Magnetic moments of RhNi2Au2B2 (Pbam)

The starting structure is that of Li2Rh3B2 (Pbam), with the Rh on one of its sites replaced by Ni, and Li replaced by Au.

Method
VASP relaxed the atoms and the lattice in PBE, with PBE PAW potentials (B, Ni_pv, Rh_pv, Au), a 520 eV cutoff, Gaussian smearing of 0.1 eV and 4×3×9 k-points along the computed cell's own vectors. The spins are collinear and spin–orbit coupling is left out, so no moment has an orbital part. An atom's moment is the part within a sphere round it, so the atoms' moments needn't add up to the cell's.

Computing times, on virtual CPUs of a shared server
Method | k-points | Work | Runs | Total CPU time
PBE (VASP) | 4×3×9 | 1 cell of 14 atoms, relaxed | 11 | 7.6 h
A total includes any relaxation, mostly from another method's geometry, and further runs for band edges, spin states, other properties or references, whose cells and meshes can differ.

A machine-learned potential finds that the relaxed structure, once disturbed, distorts and gains about 82 meV per atom or more. The atoms moved far, or the cell changed much in shape, as it relaxed. So its bonds may not be those of the starting structure. The PBE formation energy is against the pure elements, each relaxed by the same method, and has no fitted corrections. In a test on known compounds, such values lay typically 0.05 eV per atom from measured enthalpies, and over 0.18 in one case of ten.

Structure
The crystal is orthorhombic (Pbam). Its 14-atom cell in JSON:
{"lattice_angstrom": [[7.1422, 0.0, 0.0], [0.0, 8.4527, 0.0], [0.0, 0.0, 2.8729]], "species": ["B", "B", "B", "B", "Ni", "Ni", "Ni", "Ni", "Rh", "Rh", "Au", "Au", "Au", "Au"], "fractional": [[0.1592, 0.8631, 0.5], [0.6592, 0.6369, 0.5], [0.3408, 0.3631, 0.5], [0.8408, 0.1369, 0.5], [0.3425, 0.8179, 0.0], [0.1575, 0.3179, 0.0], [0.6575, 0.1821, 0.0], [0.8425, 0.6821, 0.0], [0.5, 0.5, 0.0], [0.0, 0.0, 0.0], [0.3441, 0.1021, 0.5], [0.6559, 0.8979, 0.5], [0.1559, 0.6021, 0.5], [0.8441, 0.3979, 0.5]]}

Spin moments in μB, in the same order of atoms:
PBE: 0.00 0.00 0.00 0.00 0.00 0.00 0.00 0.00 0.00 0.00 0.00 0.00 0.00 0.00

Results
Property | Method and value
Net spin moment of the 14-atom cell | PBE gives 0.00 μB
Formation energy | PBE gives 0.059 eV/atom
Volume | PBE gives 12.39 Å³ per atom

In PBE the state given has no atom with a moment of 0.1 μB or more, and no gap or one of under 0.1 eV. Its spins started with sizes of 1.5 μB on Ni. The crystal was first relaxed from a start with parallel spins, and two other patterns of signs were then tried at that geometry. Both ended with much the same moments as the first. An order that wasn't tried may lie lower. The relaxation kept the symmetry of the atoms and their starting spins. Any distortions of under 0.02 Å were then averaged out.

As the formation energy is positive, the crystal is unstable against its elements in this method.